Relaxed structures: W3MoS4Se4

In W3MoS4Se4, a fraction x of the Se atoms was replaced by Te. Every composition used one cell of 12 atoms with 4 of these sites, and the atoms and the lattice relaxed.

W3MoS4TeSe3 (Pm), relaxed in rev-vdW-DF2 (VASP):
{"group": "Pm", "cell": {"a": 5.641, "b": 3.263, "c": 12.922, "beta": 90.62}, "sites": [["Mo", "1b", 0.1563, 0.5, 0.2555], ["S", "1a", 0.6685, 0, 0.6193], ["S", "1b", 0.17, 0.5, 0.6174], ["S", "1b", 0.8248, 0.5, 0.1356], ["S", "1b", 0.8297, 0.5, 0.3755], ["Se", "1a", 0.3242, 0, 0.1248], ["Se", "1a", 0.3317, 0, 0.3861], ["Se", "1b", 0.1748, 0.5, 0.8694], ["Te", "1a", 0.6763, 0, 0.8879], ["W", "1a", 0.3362, 0, 0.7369], ["W", "1a", 0.6664, 0, 0.2553], ["W", "1b", 0.8411, 0.5, 0.7363]]}

W3MoS4Te2Se2 (Pm), relaxed in rev-vdW-DF2 (VASP):
{"group": "Pm", "cell": {"a": 5.678, "b": 3.29, "c": 13.153, "beta": 90.56}, "sites": [["Mo", "1b", 0.1531, 0.5, 0.2477], ["S", "1a", 0.6691, 0, 0.6267], ["S", "1b", 0.1692, 0.5, 0.6249], ["S", "1b", 0.8244, 0.5, 0.1298], ["S", "1b", 0.8299, 0.5, 0.3653], ["Se", "1a", 0.3258, 0, 0.1219], ["Se", "1b", 0.1744, 0.5, 0.8711], ["Te", "1a", 0.332, 0, 0.3934], ["Te", "1a", 0.6752, 0, 0.8892], ["W", "1a", 0.3356, 0, 0.7414], ["W", "1a", 0.6706, 0, 0.2476], ["W", "1b", 0.8407, 0.5, 0.7411]]}

W3MoS4Te3Se (Pm), relaxed in rev-vdW-DF2 (VASP):
{"group": "Pm", "cell": {"a": 5.719, "b": 3.319, "c": 13.367, "beta": 91.46}, "sites": [["Mo", "1b", 0.139, 0.5, 0.2544], ["S", "1a", 0.6743, 0, 0.6259], ["S", "1b", 0.1746, 0.5, 0.6239], ["S", "1b", 0.8101, 0.5, 0.1385], ["S", "1b", 0.8235, 0.5, 0.3706], ["Se", "1b", 0.1881, 0.5, 0.8644], ["Te", "1a", 0.3108, 0, 0.114], ["Te", "1a", 0.3283, 0, 0.395], ["Te", "1a", 0.6905, 0, 0.8832], ["W", "1a", 0.3451, 0, 0.738], ["W", "1a", 0.6658, 0, 0.2543], ["W", "1b", 0.8499, 0.5, 0.7377]]}

W3MoS4Te4 (Pm), relaxed in r2SCAN+D3(BJ) (VASP):
{"group": "Pm", "cell": {"a": 5.785, "b": 3.343, "c": 13.466, "beta": 90.02}, "sites": [["Mo", "1b", 0.149, 0.5, 0.257], ["S", "1a", 0.6694, 0, 0.6225], ["S", "1b", 0.1683, 0.5, 0.6232], ["S", "1b", 0.8286, 0.5, 0.1431], ["S", "1b", 0.8288, 0.5, 0.3707], ["Te", "1a", 0.333, 0, 0.1214], ["Te", "1a", 0.3333, 0, 0.3936], ["Te", "1a", 0.6702, 0, 0.8738], ["Te", "1b", 0.168, 0.5, 0.873], ["W", "1a", 0.3364, 0, 0.7325], ["W", "1a", 0.6804, 0, 0.257], ["W", "1b", 0.8347, 0.5, 0.7321]]}

W3MoS4Te4 (Pm), relaxed in rev-vdW-DF2 (VASP):
{"group": "Pm", "cell": {"a": 5.786, "b": 3.347, "c": 13.462, "beta": 90.02}, "sites": [["Mo", "1b", 0.1494, 0.5, 0.2567], ["S", "1a", 0.6693, 0, 0.6213], ["S", "1b", 0.1682, 0.5, 0.6221], ["S", "1b", 0.8291, 0.5, 0.1417], ["S", "1b", 0.8292, 0.5, 0.3716], ["Te", "1a", 0.3327, 0, 0.1196], ["Te", "1a", 0.333, 0, 0.3949], ["Te", "1a", 0.6701, 0, 0.8757], ["Te", "1b", 0.1678, 0.5, 0.8747], ["W", "1a", 0.3364, 0, 0.7326], ["W", "1a", 0.6805, 0, 0.2567], ["W", "1b", 0.8343, 0.5, 0.7321]]}
